Relaxed structures: BeZnTe2

Films of BeZnTe2 with (010) faces were cut to different thicknesses. Each has the bulk's composition, and bare surfaces. Indices refer to the conventional cell of the ordered crystal (Cm). On the cubic axes of the simpler crystal in which Be and Zn aren't told apart, (010) is of the type {110}. The in-plane lattice was held at the bulk's, and all atoms relaxed.

BeZnTe2 (Cm), relaxed in HSE06:
{"group": "Cm", "cell": {"a": 13.765, "b": 4.15, "c": 7.241, "beta": 99.67}, "sites": [["Be", "2a", 0.2489, 0.5, 0.2495], ["Be", "2a", 0.4938, 0, 0.4865], ["Te", "2a", 0.1743, 0.5, 0.534], ["Te", "2a", 0.1947, 0, 0.0756], ["Te", "2a", 0.4297, 0.5, 0.32], ["Te", "2a", 0.439, 0, 0.7891], ["Zn", "2a", 0.2445, 0, 0.738], ["Zn", "2a", 0.4998, 0.5, 0]]}

BeZnTe2 (Cm), relaxed in PBEsol:
{"group": "Cm", "cell": {"a": 13.65, "b": 4.117, "c": 7.167, "beta": 99.74}, "sites": [["Be", "2a", 0.2487, 0.5, 0.2486], ["Be", "2a", 0.4941, 0, 0.4865], ["Te", "2a", 0.1749, 0.5, 0.5354], ["Te", "2a", 0.194, 0, 0.0742], ["Te", "2a", 0.43, 0.5, 0.3193], ["Te", "2a", 0.4387, 0, 0.7904], ["Zn", "2a", 0.2447, 0, 0.7383], ["Zn", "2a", 0.4996, 0.5, 0.9998]]}

The (010) surface of BeZnTe2 (Cm), 4.1 Å film, relaxed in HSE06:
16
Lattice="7.2394 0.0042 0 -2.3251 13.5669 0 0 0 15.0591" pbc="T T F"
Te -1.25 9.23 6.182
Te 3.339 12.701 6.161
Te 3.298 2.301 6.443
Te 1.143 5.629 6.471
Zn 3.794 10.309 7.064
Be 3.722 0.066 7.17
Zn -0.999 6.884 7.264
Be 1.403 3.427 7.356
Be 0.24 10.21 7.703
Zn 0.164 0.1 7.795
Be 2.559 6.849 7.889
Zn 4.957 3.525 7.995
Te 2.136 9.085 8.616
Te -0.02 12.412 8.588
Te -0.088 2.447 8.877
Te 4.501 5.918 8.898

The (010) surface of BeZnTe2 (Cm), 4.1 Å film, relaxed in PBEsol:
16
Lattice="7.1655 -0.0007 0 -2.3105 13.4497 0 0 0 15.0591" pbc="T T F"
Te -1.259 9.141 6.186
Te 3.304 12.577 6.161
Te 3.27 2.284 6.424
Te 1.117 5.585 6.451
Zn 3.752 10.219 7.089
Be 3.689 0.065 7.183
Zn -0.99 6.825 7.275
Be 1.384 3.398 7.355
Be 0.229 10.123 7.704
Zn 0.165 0.101 7.784
Be 2.534 6.79 7.876
Zn 4.907 3.494 7.97
Te 2.115 9.008 8.635
Te -0.039 12.309 8.608
Te -0.103 2.416 8.873
Te 4.46 5.853 8.899

The (010) surface of BeZnTe2 (Cm), 4.1 Å film, relaxed in r2SCAN:
16
Lattice="7.2305 0.0025 0 -2.3254 13.5722 0 0 0 15.0591" pbc="T T F"
Te -1.266 9.224 6.196
Te 3.344 12.69 6.169
Te 3.303 2.308 6.434
Te 1.128 5.641 6.464
Zn 3.792 10.313 7.083
Be 3.722 0.068 7.172
Be 1.396 3.431 7.346
Zn -1 6.885 7.266
Be 0.233 10.217 7.713
Zn 0.163 0.099 7.793
Be 2.559 6.854 7.887
Zn 4.955 3.527 7.976
Te 2.14 9.094 8.625
Te -0.034 12.428 8.595
Te -0.103 2.438 8.863
Te 4.506 5.904 8.89

The (010) surface of BeZnTe2 (Cm), 6.2 Å film, relaxed in HSE06:
24
Lattice="7.2394 0.0042 0 -2.3251 13.5669 0 0 0 17.1173" pbc="T T F"
Te 3.411 2.351 6.298
Te 3.443 12.776 6.263
Te 1.353 5.759 6.413
Te -1.073 9.414 6.384
Zn -0.926 6.884 6.891
Zn 3.783 10.289 6.886
Be 3.686 0.089 6.968
Be 1.428 3.456 6.984
Te -0.084 2.502 8.559
Zn 4.557 3.199 8.559
Te 4.592 5.849 8.559
Be 2.257 6.581 8.559
Te 2.179 9.065 8.559
Be -0.09 10.034 8.559
Te -0.028 12.528 8.559
Zn 4.66 13.416 8.559
Be 3.686 0.089 10.149
Be 1.428 3.456 10.133
Zn -0.926 6.884 10.226
Zn 3.783 10.289 10.231
Te 1.353 5.759 10.704
Te -1.073 9.414 10.733
Te 3.411 2.351 10.819
Te 3.443 12.776 10.855

The (010) surface of BeZnTe2 (Cm), 6.2 Å film, relaxed in PBEsol:
24
Lattice="7.1655 -0.0007 0 -2.3105 13.4497 0 0 0 17.1173" pbc="T T F"
Te 3.388 2.34 6.301
Te 3.42 12.661 6.272
Te 1.332 5.718 6.41
Te -1.066 9.328 6.386
Zn -0.915 6.831 6.942
Zn 3.755 10.206 6.935
Be 3.658 0.091 6.993
Be 1.408 3.429 7.01
Te -0.113 2.461 8.559
Zn 4.487 3.152 8.559
Te 4.531 5.777 8.559
Be 2.213 6.517 8.559
Te 2.147 8.984 8.559
Be -0.108 9.94 8.558
Te -0.054 12.413 8.559
Zn 4.59 13.28 8.559
Be 3.658 0.091 10.124
Be 1.408 3.429 10.108
Zn -0.915 6.831 10.175
Zn 3.755 10.206 10.182
Te 1.332 5.718 10.708
Te -1.066 9.328 10.731
Te 3.388 2.34 10.817
Te 3.42 12.661 10.845

The (010) surface of BeZnTe2 (Cm), 6.2 Å film, relaxed in r2SCAN:
24
Lattice="7.2305 0.0025 0 -2.3254 13.5722 0 0 0 17.1173" pbc="T T F"
Te 3.416 2.362 6.298
Te 3.455 12.769 6.268
Te 1.329 5.768 6.402
Te -1.085 9.403 6.378
Zn -0.93 6.891 6.915
Zn 3.79 10.299 6.912
Be 3.691 0.091 6.963
Be 1.417 3.459 6.977
Te -0.096 2.493 8.559
Zn 4.551 3.193 8.559
Te 4.587 5.836 8.559
Be 2.247 6.581 8.559
Te 2.183 9.075 8.559
Be -0.097 10.038 8.559
Te -0.036 12.541 8.559
Zn 4.653 13.417 8.559
Be 1.417 3.459 10.14
Be 3.691 0.091 10.154
Zn -0.93 6.891 10.202
Zn 3.79 10.299 10.205
Te 1.329 5.768 10.715
Te -1.085 9.403 10.739
Te 3.416 2.362 10.819
Te 3.455 12.769 10.849

The (010) surface of BeZnTe2 (Cm), 8.2 Å film, relaxed in HSE06:
32
Lattice="7.2394 0.0042 0 -2.3251 13.5669 0 0 0 19.1756" pbc="T T F"
Te 3.466 12.797 6.193
Te 3.397 2.346 6.272
Te -1.05 9.43 6.332
Te 1.337 5.756 6.403
Zn 3.838 10.339 6.923
Be 3.746 0.112 7.013
Zn -0.902 6.927 6.968
Be 1.459 3.477 7.065
Zn 4.637 3.233 8.43
Be -0.03 10.081 8.441
Zn 4.773 13.466 8.391
Be 2.283 6.628 8.472
Te 2.222 9.097 8.541
Te 4.606 5.878 8.589
Te 0.051 12.556 8.607
Te -0.026 2.54 8.658
Te -1.188 9.324 10.517
Te 3.384 2.314 10.634
Te 1.213 5.772 10.569
Te 3.443 12.661 10.587
Be 1.132 3.297 10.734
Zn 3.474 10.017 10.746
Be 1.12 13.412 10.704
Zn 5.936 6.683 10.784
Be 0.296 10.26 12.111
Zn 0.261 0.143 12.208
Be 2.584 6.896 12.163
Zn 5 3.556 12.253
Te 0.112 2.647 12.843
Te 0.175 12.539 12.773
Te 2.235 9.13 12.903
Te 4.629 6.013 12.982

The (010) surface of BeZnTe2 (Cm), 8.2 Å film, relaxed in PBEsol:
32
Lattice="7.1655 -0.0007 0 -2.3105 13.4497 0 0 0 19.1756" pbc="T T F"
Te 3.444 12.682 6.216
Te 3.381 2.336 6.278
Te -1.048 9.345 6.346
Te 1.318 5.716 6.4
Be 3.72 0.116 7.045
Zn -0.888 6.874 7.016
Zn 3.807 10.258 6.979
Be 1.447 3.451 7.087
Zn 4.578 3.193 8.44
Zn 4.706 13.333 8.414
Be 2.244 6.567 8.477
Be -0.052 9.987 8.458
Te 4.553 5.811 8.597
Te 2.192 9.019 8.558
Te 0.028 12.444 8.62
Te -0.045 2.503 8.661
Te -1.2 9.228 10.514
Te 3.347 2.294 10.617
Te 1.183 5.719 10.555
Te 3.397 12.536 10.578
Be 1.103 3.263 10.718
Zn 3.423 9.918 10.736
Be 1.089 13.292 10.699
Zn 5.861 6.608 10.762
Be 2.565 6.841 12.131
Be 0.291 10.176 12.088
Zn 0.267 0.149 12.16
Zn 4.962 3.533 12.197
Te 0.107 2.62 12.83
Te 0.163 12.441 12.775
Te 2.225 9.061 12.897
Te 4.6 5.957 12.96

The (010) surface of BeZnTe2 (Cm), 8.2 Å film, relaxed in r2SCAN:
32
Lattice="7.2305 0.0025 0 -2.3254 13.5722 0 0 0 19.1756" pbc="T T F"
Te 3.478 12.791 6.203
Te 3.408 2.36 6.273
Te -1.065 9.418 6.327
Te 1.318 5.766 6.391
Zn 3.843 10.348 6.944
Be 3.749 0.115 7.008
Zn -0.903 6.932 6.983
Be 1.451 3.48 7.055
Zn 4.631 3.232 8.435
Be -0.041 10.082 8.441
Zn 4.76 13.466 8.402
Be 2.278 6.631 8.468
Te 2.226 9.11 8.542
Te -0.039 2.53 8.648
Te 4.608 5.869 8.587
Te 0.036 12.566 8.599
Te -1.201 9.316 10.528
Te 3.389 2.324 10.633
Te 1.199 5.78 10.576
Te 3.445 12.655 10.588
Be 1.122 3.296 10.735
Zn 3.468 10.019 10.74
Be 1.116 13.417 10.707
Zn 5.923 6.68 10.774
Be 0.288 10.266 12.121
Zn 0.259 0.146 12.193
Zn 5.005 3.562 12.231
Be 2.586 6.901 12.168
Te 0.097 2.632 12.849
Te 0.156 12.552 12.784
Te 2.245 9.146 12.902
Te 4.64 6.005 12.973

The (010) surface of BeZnTe2 (Cm), 10.3 Å film, relaxed in HSE06:
40
Lattice="7.2394 0.0042 0 -2.3251 13.5669 0 0 0 21.2338" pbc="T T F"
Te 3.481 12.813 6.208
Te 3.419 2.354 6.258
Te 1.375 5.778 6.416
Te -1.024 9.467 6.381
Zn -0.87 6.95 6.92
Zn 3.846 10.354 6.909
Be 3.753 0.121 7.003
Be 1.481 3.489 7.029
Zn 4.651 3.248 8.427
Zn 4.774 13.477 8.427
Te 4.629 5.89 8.511
Be 2.309 6.634 8.509
Te 2.23 9.099 8.51
Be -0.016 10.094 8.516
Te -0.018 2.551 8.6
Te 0.049 12.564 8.591
Te 3.407 2.34 10.617
Be 1.151 3.316 10.617
Te 1.276 5.785 10.617
Zn 6.012 6.7 10.617
Te -1.128 9.359 10.617
Zn 3.535 10.037 10.617
Te 3.455 12.689 10.617
Be 1.125 13.451 10.617
Te -0.018 2.551 12.634
Te 0.049 12.564 12.643
Te 4.629 5.89 12.723
Be 2.309 6.634 12.725
Te 2.23 9.099 12.724
Be -0.016 10.094 12.718
Zn 4.651 3.248 12.807
Zn 4.774 13.477 12.806
Be 3.753 0.121 14.231
Be 1.481 3.489 14.205
Zn -0.87 6.95 14.314
Zn 3.846 10.354 14.325
Te 1.375 5.778 14.818
Te -1.024 9.467 14.852
Te 3.419 2.354 14.975
Te 3.481 12.813 15.025

The (010) surface of BeZnTe2 (Cm), 10.3 Å film, relaxed in PBEsol:
40
Lattice="7.1655 -0.0007 0 -2.3105 13.4497 0 0 0 21.2338" pbc="T T F"
Te 3.461 12.699 6.237
Te 3.403 2.346 6.278
Te 1.359 5.74 6.426
Te -1.018 9.382 6.4
Be 3.728 0.126 7.042
Zn -0.855 6.898 6.981
Zn 3.817 10.272 6.971
Be 1.469 3.464 7.064
Zn 4.591 3.211 8.45
Te 4.577 5.825 8.532
Be 2.272 6.574 8.526
Te 2.203 9.021 8.531
Be -0.032 10 8.535
Zn 4.708 13.346 8.453
Te -0.039 2.514 8.612
Te 0.026 12.452 8.606
Te 3.369 2.321 10.617
Be 1.12 3.281 10.617
Te 1.245 5.734 10.617
Zn 5.938 6.632 10.617
Te -1.135 9.265 10.617
Zn 3.491 9.946 10.617
Te 3.413 12.567 10.617
Be 1.098 13.332 10.617
Te -0.039 2.514 12.622
Te 0.026 12.452 12.628
Te 4.577 5.825 12.702
Be 2.272 6.574 12.708
Te 2.203 9.021 12.703
Be -0.032 10 12.699
Zn 4.591 3.211 12.784
Zn 4.708 13.346 12.781
Be 3.728 0.126 14.192
Be 1.469 3.464 14.17
Zn -0.855 6.898 14.252
Zn 3.817 10.272 14.262
Te 1.359 5.74 14.807
Te -1.018 9.382 14.834
Te 3.403 2.346 14.956
Te 3.461 12.699 14.997

The (010) surface of BeZnTe2 (Cm), 10.3 Å film, relaxed in r2SCAN:
40
Lattice="7.2305 0.0025 0 -2.3254 13.5722 0 0 0 21.2338" pbc="T T F"
Te 3.494 12.806 6.217
Te 3.43 2.368 6.261
Te 1.355 5.789 6.402
Te -1.038 9.454 6.371
Zn -0.872 6.955 6.94
Zn 3.853 10.362 6.932
Be 3.758 0.125 6.998
Be 1.473 3.493 7.02
Zn 4.645 3.249 8.433
Zn 4.763 13.478 8.434
Te 4.63 5.882 8.515
Be 2.304 6.638 8.503
Te 2.236 9.112 8.513
Be -0.024 10.095 8.51
Te -0.032 2.54 8.591
Te 0.037 12.574 8.583
Te 3.411 2.35 10.617
Be 1.138 3.314 10.617
Te 1.256 5.792 10.617
Zn 5.995 6.701 10.617
Te -1.143 9.35 10.617
Zn 3.529 10.042 10.617
Te 3.461 12.684 10.617
Be 1.123 13.457 10.617
Te -0.032 2.54 12.643
Te 4.63 5.882 12.719
Be 2.304 6.638 12.731
Te 2.236 9.112 12.721
Be -0.024 10.095 12.724
Te 0.037 12.574 12.651
Zn 4.645 3.249 12.801
Zn 4.763 13.478 12.8
Be 3.758 0.125 14.236
Be 1.473 3.493 14.213
Zn -0.872 6.955 14.294
Zn 3.853 10.362 14.302
Te 1.355 5.789 14.832
Te -1.038 9.454 14.863
Te 3.43 2.368 14.973
Te 3.494 12.806 15.017
